Relaxed structures: Fe2Zr3Si4

In Fe2Zr3Si4, one Zr atom in 9 (13-fold site) was replaced by Ti or Hf. All runs used one cell of 27 atoms, in which the atoms and the lattice relaxed.

Fe2Zr3Si4 (C2/m), relaxed in PBEsol (our DFT code):
{"group": "C2/m", "cell": {"a": 9.808, "b": 3.897, "c": 7.496, "beta": 108.79}, "sites": [["Fe", "4i", 0.1877, 0.5, 0.3639], ["Si", "4i", 0.0921, 0, 0.403], ["Si", "4i", 0.2151, 0.5, 0.0769], ["Zr", "2a", 0, 0, 0], ["Zr", "4i", 0.1256, 0.5, 0.6929]]}

Fe2Zr3Si4 (C2/m), relaxed in SOGGA (VASP):
{"group": "C2/m", "cell": {"a": 9.77, "b": 3.894, "c": 7.484, "beta": 108.86}, "sites": [["Fe", "4i", 0.1873, 0.5, 0.3637], ["Si", "4i", 0.0913, 0, 0.4031], ["Si", "4i", 0.2155, 0.5, 0.0768], ["Zr", "2a", 0, 0, 0], ["Zr", "4i", 0.1261, 0.5, 0.6927]]}

Fe2Zr3Si4 (C2/m), relaxed in r2SCAN+rVV10 (our DFT code):
{"group": "C2/m", "cell": {"a": 9.844, "b": 3.906, "c": 7.518, "beta": 108.5}, "sites": [["Fe", "4i", 0.188, 0.5, 0.3642], ["Si", "4i", 0.0929, 0, 0.4039], ["Si", "4i", 0.2152, 0.5, 0.0767], ["Zr", "2a", 0, 0, 0], ["Zr", "4i", 0.1259, 0.5, 0.6931]]}

Ti substituting for Zr (13-fold site) in Fe2Zr3Si4 (C2/m), 1 in 9, relaxed in r2SCAN (our DFT code):
27
Lattice="2.4201 0 -7.0946 4.9161 -5.8538 -0.0022 -4.9161 -5.8538 0.0022" pbc="T T T"
Zr 2.431 -7.821 -7.085
Zr -2.49 -5.854 -7.089
Zr 2.431 -3.887 -7.085
Si 4.344 -5.854 -6.567
Si -0.523 -7.771 -6.518
Si -0.523 -3.937 -6.518
Zr 0.433 -9.779 -4.917
Ti 0.404 -5.854 -4.891
Zr 0.433 -1.928 -4.917
Fe -1.526 -7.797 -4.517
Fe 3.359 -5.854 -4.529
Fe -1.526 -3.91 -4.517
Si 2.326 -7.802 -4.241
Si -2.554 -5.854 -4.23
Si 2.326 -3.905 -4.241
Si 0.073 -7.805 -2.889
Si 4.964 -5.854 -2.867
Si 0.073 -3.903 -2.889
Fe 3.941 -7.809 -2.587
Fe -0.945 -5.854 -2.598
Fe 3.941 -3.899 -2.587
Zr 1.987 -9.772 -2.17
Zr 1.967 -5.854 -2.207
Zr 1.987 -1.935 -2.17
Si 2.978 -7.808 -0.546
Si -1.904 -5.854 -0.5
Si 2.978 -3.9 -0.546

Ti substituting for Zr (13-fold site) in Fe2Zr3Si4 (C2/m), 1 in 9, relaxed in PBEsol (our DFT code):
27
Lattice="2.4237 0 -7.0555 4.8852 -5.8311 -0.0152 -4.8852 -5.8311 0.0152" pbc="T T T"
Zr 2.436 -7.792 -7.048
Zr -2.455 -5.831 -7.036
Zr 2.436 -3.87 -7.048
Si -0.501 -7.739 -6.471
Si 4.332 -5.831 -6.535
Si -0.501 -3.923 -6.471
Zr 0.446 -9.741 -4.886
Ti 0.426 -5.831 -4.86
Zr 0.446 -1.921 -4.886
Fe -1.51 -7.769 -4.485
Fe 3.344 -5.831 -4.512
Fe -1.51 -3.893 -4.485
Si 2.313 -7.772 -4.228
Si -2.535 -5.831 -4.203
Si 2.313 -3.89 -4.228
Si 0.088 -7.775 -2.863
Si 4.947 -5.831 -2.855
Si 0.088 -3.888 -2.863
Fe 3.925 -7.779 -2.58
Fe -0.93 -5.831 -2.576
Fe 3.925 -3.883 -2.58
Zr 1.976 -9.735 -2.161
Zr 1.959 -5.831 -2.198
Zr 1.976 -1.927 -2.161
Si 2.962 -7.777 -0.552
Si 2.962 -3.885 -0.552
Si -1.885 -5.831 -0.496

Ti substituting for Zr (13-fold site) in Fe2Zr3Si4 (C2/m), 1 in 9, relaxed in SOGGA (VASP):
27
Lattice="2.4223 0 -7.0444 4.8659 -5.8265 -0.0209 -4.8659 -5.8265 0.0209" pbc="T T T"
Zr 2.434 -7.787 -7.038
Zr -2.436 -5.826 -7.019
Zr 2.434 -3.865 -7.038
Si -0.487 -7.733 -6.458
Si 4.326 -5.826 -6.528
Si -0.487 -3.92 -6.458
Zr 0.442 -9.734 -4.874
Zr 0.442 -1.919 -4.874
Ti 0.425 -5.826 -4.849
Fe -1.502 -7.763 -4.476
Fe 3.333 -5.826 -4.508
Fe -1.502 -3.89 -4.476
Si 2.301 -7.766 -4.223
Si -2.528 -5.826 -4.192
Si 2.301 -3.887 -4.223
Si 0.097 -7.768 -2.857
Si 4.939 -5.826 -2.855
Si 0.097 -3.885 -2.857
Fe 3.916 -7.773 -2.577
Fe -0.921 -5.826 -2.568
Fe 3.916 -3.88 -2.577
Zr 1.977 -9.726 -2.161
Zr 1.96 -5.826 -2.198
Zr 1.977 -1.927 -2.161
Si 2.947 -7.771 -0.553
Si 2.947 -3.882 -0.553
Si -1.88 -5.826 -0.492

Ti substituting for Zr (13-fold site) in Fe2Zr3Si4 (C2/m), 1 in 9, relaxed in r2SCAN+rVV10 (our DFT code):
27
Lattice="2.4109 0 -7.0822 4.9008 -5.8438 -0.0011 -4.9008 -5.8438 0.0011" pbc="T T T"
Zr 2.422 -7.808 -7.073
Zr -2.484 -5.844 -7.077
Zr 2.422 -3.88 -7.073
Si 4.329 -5.844 -6.555
Si -0.523 -7.758 -6.507
Si -0.523 -3.93 -6.507
Zr 0.43 -9.763 -4.909
Ti 0.401 -5.844 -4.883
Zr 0.43 -1.924 -4.909
Fe -1.523 -7.784 -4.509
Fe 3.347 -5.844 -4.52
Fe -1.523 -3.903 -4.509
Si 2.314 -7.788 -4.235
Si -2.55 -5.844 -4.225
Si 2.314 -3.899 -4.235
Si 0.075 -7.792 -2.883
Si 4.951 -5.844 -2.86
Si 0.075 -3.896 -2.883
Fe 3.929 -7.796 -2.583
Fe -0.942 -5.844 -2.594
Fe 3.929 -3.892 -2.583
Zr 1.981 -9.755 -2.165
Zr 1.961 -5.844 -2.202
Zr 1.981 -1.932 -2.165
Si 2.97 -7.794 -0.545
Si -1.897 -5.844 -0.5
Si 2.97 -3.893 -0.545

Hf substituting for Zr (13-fold site) in Fe2Zr3Si4 (C2/m), 1 in 9, relaxed in r2SCAN (our DFT code):
27
Lattice="2.4091 0 -7.1263 4.929 -5.8673 0.0098 -4.929 -5.8673 -0.0098" pbc="T T T"
Zr 2.412 -7.828 -7.123
Zr 2.412 -3.906 -7.123
Si -0.574 -7.818 -6.582
Si 4.342 -5.867 -6.576
Si -0.574 -3.917 -6.582
Zr 0.428 -9.785 -4.942
Hf 0.419 -5.867 -4.932
Zr 0.428 -1.949 -4.942
Fe -1.536 -7.82 -4.542
Fe 3.365 -5.867 -4.53
Fe -1.536 -3.915 -4.542
Si -2.573 -5.867 -4.255
Si 2.346 -7.828 -4.246
Si 2.346 -3.906 -4.246
Si 0.059 -7.827 -2.885
Si 4.978 -5.867 -2.872
Si 0.059 -3.908 -2.885
Fe 3.948 -7.824 -2.59
Fe -0.963 -5.867 -2.603
Fe 3.948 -3.911 -2.59
Zr 1.982 -9.782 -2.184
Zr 1.978 -5.867 -2.187
Zr 1.982 -1.952 -2.184
Si 2.991 -7.823 -0.54
Si -1.93 -5.867 -0.545
Si 2.991 -3.912 -0.54
Zr -4.928 -5.867 -0.009

Hf substituting for Zr (13-fold site) in Fe2Zr3Si4 (C2/m), 1 in 9, relaxed in PBEsol (our DFT code):
27
Lattice="2.4101 0 -7.0883 4.8984 -5.8439 -0.0013 -4.8984 -5.8439 0.0013" pbc="T T T"
Zr 2.412 -7.797 -7.086
Zr 2.412 -3.891 -7.086
Si -0.558 -7.788 -6.54
Si 4.328 -5.844 -6.543
Si -0.558 -3.9 -6.54
Zr 0.44 -9.746 -4.913
Hf 0.432 -5.844 -4.903
Zr 0.44 -1.942 -4.913
Fe -1.52 -7.789 -4.512
Fe 3.352 -5.844 -4.511
Fe -1.52 -3.899 -4.512
Si 2.334 -7.797 -4.233
Si -2.556 -5.844 -4.23
Si 2.334 -3.891 -4.233
Si 0.073 -7.796 -2.859
Si 4.962 -5.844 -2.859
Si 0.073 -3.892 -2.859
Fe 3.933 -7.792 -2.582
Fe -0.949 -5.844 -2.583
Fe 3.933 -3.895 -2.582
Zr 1.97 -9.743 -2.175
Zr 1.966 -5.844 -2.178
Zr 1.97 -1.945 -2.175
Si 2.975 -7.791 -0.546
Si -1.915 -5.844 -0.541
Si 2.975 -3.897 -0.546
Zr -4.897 -5.844 0.002

Hf substituting for Zr (13-fold site) in Fe2Zr3Si4 (C2/m), 1 in 9, relaxed in SOGGA (VASP):
27
Lattice="2.4037 0 -7.0777 4.8761 -5.841 -0.0044 -4.8761 -5.841 0.0044" pbc="T T T"
Zr 2.406 -7.793 -7.075
Zr 2.406 -3.889 -7.075
Si -0.546 -7.784 -6.53
Si 4.317 -5.841 -6.536
Si -0.546 -3.898 -6.53
Zr 0.435 -9.741 -4.903
Hf 0.425 -5.841 -4.891
Zr 0.435 -1.941 -4.903
Fe -1.512 -7.784 -4.505
Fe 3.336 -5.841 -4.507
Fe -1.512 -3.898 -4.505
Si 2.319 -7.794 -4.227
Si -2.549 -5.841 -4.22
Si 2.319 -3.888 -4.227
Si 0.082 -7.792 -2.854
Si 4.948 -5.841 -2.859
Si 0.082 -3.89 -2.854
Fe 3.92 -7.789 -2.579
Fe -0.939 -5.841 -2.577
Fe 3.92 -3.893 -2.579
Zr 1.969 -9.738 -2.174
Zr 1.965 -5.841 -2.177
Zr 1.969 -1.944 -2.174
Si 2.957 -7.787 -0.546
Si -1.91 -5.841 -0.537
Si 2.957 -3.895 -0.546
Zr -4.875 -5.841 0.005

Hf substituting for Zr (13-fold site) in Fe2Zr3Si4 (C2/m), 1 in 9, relaxed in r2SCAN+rVV10 (our DFT code):
27
Lattice="2.4002 0 -7.114 4.9136 -5.8573 0.0107 -4.9136 -5.8573 -0.0107" pbc="T T T"
Zr 2.403 -7.815 -7.11
Zr -2.512 -5.857 -7.124
Zr 2.403 -3.9 -7.11
Si -0.574 -7.804 -6.571
Si 4.327 -5.857 -6.564
Si -0.574 -3.911 -6.571
Zr 0.425 -9.768 -4.934
Hf 0.416 -5.857 -4.924
Zr 0.425 -1.946 -4.934
Fe -1.534 -7.806 -4.534
Fe 3.353 -5.857 -4.522
Fe -1.534 -3.908 -4.534
Si 2.334 -7.815 -4.24
Si -2.569 -5.857 -4.249
Si 2.334 -3.9 -4.24
Si 0.061 -7.813 -2.879
Si 4.965 -5.857 -2.866
Si 0.061 -3.902 -2.879
Fe 3.937 -7.811 -2.586
Fe -0.96 -5.857 -2.599
Fe 3.937 -3.904 -2.586
Zr 1.976 -9.766 -2.179
Zr 1.972 -5.857 -2.183
Zr 1.976 -1.949 -2.179
Si 2.982 -7.809 -0.539
Si -1.923 -5.857 -0.544
Si 2.982 -3.905 -0.539
